Relaxed structures: HfWN2

In HfWN2, every W atom was replaced by Mo or Ta. Each began in the structure of HfWN2, and the atoms and the lattice relaxed within its symmetry.

HfTaN2 (P-6m2), relaxed in PBE (VASP):
{"group": "P-6m2", "cell": {"a": 3.014, "c": 5.809}, "sites": [["Hf", "1f", "2/3", "1/3", 0.5], ["N", "2h", "1/3", "2/3", 0.2412], ["Ta", "1e", "2/3", "1/3", 0]]}

HfTaN2 (P-6m2), held on the lattice of HfWN2, relaxed in PBE (VASP):
{"group": "P-6m2", "cell": {"a": 2.947, "c": 5.898}, "sites": [["Hf", "1f", "2/3", "1/3", 0.5], ["N", "2h", "1/3", "2/3", 0.2408], ["Ta", "1e", "2/3", "1/3", 0]]}
